Relaxed structures: Mo2S3Te

The S and Te atoms of Mo2S3Te were arranged in different patterns on the sites that they share. All patterns used one cell of 12 atoms with 8 of these sites, and the atoms and the lattice relaxed.

Mo2S3Te (P3m1), P3m1 order with 20% unlike pairs, relaxed in PBE+D3(BJ) (VASP):
{"group": "P3m1", "cell": {"a": 3.23, "c": 12.456}, "sites": [["Mo", "1a", 0, 0, 0.2563], ["Mo", "1b", "1/3", "2/3", 0.7315], ["S", "1a", 0, 0, 0.6107], ["S", "1b", "1/3", "2/3", 0.1329], ["S", "1b", "1/3", "2/3", 0.38], ["Te", "1a", 0, 0, 0.8885]]}

Mo2S3Te (P-6m2), P3m1 order with 15% unlike pairs, relaxed in PBE+D3(BJ) (VASP):
{"group": "P-6m2", "cell": {"a": 3.227, "c": 24.976}, "sites": [["Mo", "1c", "1/3", "2/3", 0], ["Mo", "1d", "1/3", "2/3", 0.5], ["Mo", "2i", "2/3", "1/3", 0.2395], ["S", "2h", "1/3", "2/3", 0.1779], ["S", "2h", "1/3", "2/3", 0.3013], ["S", "2i", "2/3", "1/3", 0.0617], ["Te", "2i", "2/3", "1/3", 0.4226]]}

Mo2S3Te (P-3m1), P3m1 order with 5% unlike pairs, relaxed in PBE+D3(BJ) (VASP):
{"group": "P-3m1", "cell": {"a": 3.231, "c": 25.04}, "sites": [["Mo", "2d", "1/3", "2/3", 0.3567], ["Mo", "2d", "1/3", "2/3", 0.8805], ["S", "2d", "1/3", "2/3", 0.058], ["S", "2d", "1/3", "2/3", 0.1809], ["S", "2d", "1/3", "2/3", 0.7035], ["Te", "2d", "1/3", "2/3", 0.5653]]}
